Relaxed structures: TaNbAsP

Biaxial strain was applied to TaNbAsP in the (001) plane. Positive strain is tensile. Indices refer to the conventional cell of the ordered crystal (Imm2). The atoms and the rest of the lattice relaxed, so that the only stress is the imposed one.

TaNbAsP (Imm2), -1% biaxial strain in the (001) plane, relaxed in PBE (GPAW):
{"group": "Imm2", "cell": {"a": 3.341, "b": 3.398, "c": 11.699}, "sites": [["As", "2a", 0, 0, 0.0833], ["Nb", "2a", 0, 0, 0.4951], ["P", "2b", 0, 0.5, 0.8328], ["Ta", "2b", 0, 0.5, 0.2541]]}

TaNbAsP (Imm2), -2% biaxial strain in the (001) plane, relaxed in PBE (GPAW):
{"group": "Imm2", "cell": {"a": 3.308, "b": 3.364, "c": 11.82}, "sites": [["As", "2a", 0, 0, 0.0838], ["Nb", "2a", 0, 0, 0.4945], ["P", "2b", 0, 0.5, 0.8333], ["Ta", "2b", 0, 0.5, 0.2536]]}

TaNbAsP (Imm2), -3% biaxial strain in the (001) plane, relaxed in PBE (GPAW):
{"group": "Imm2", "cell": {"a": 3.274, "b": 3.33, "c": 11.953}, "sites": [["As", "2b", 0, 0.5, 0.0844], ["Nb", "2b", 0, 0.5, 0.494], ["P", "2a", 0, 0, 0.8338], ["Ta", "2a", 0, 0, 0.2531]]}

TaNbAsP (Imm2), -3% biaxial strain in the (001) plane, other dimensions held, relaxed in PBE (GPAW):
{"group": "Imm2", "cell": {"a": 3.274, "b": 3.33, "c": 11.584}, "sites": [["As", "2a", 0, 0, 0.0836], ["Nb", "2a", 0, 0, 0.4949], ["P", "2b", 0, 0.5, 0.8331], ["Ta", "2b", 0, 0.5, 0.2537]]}
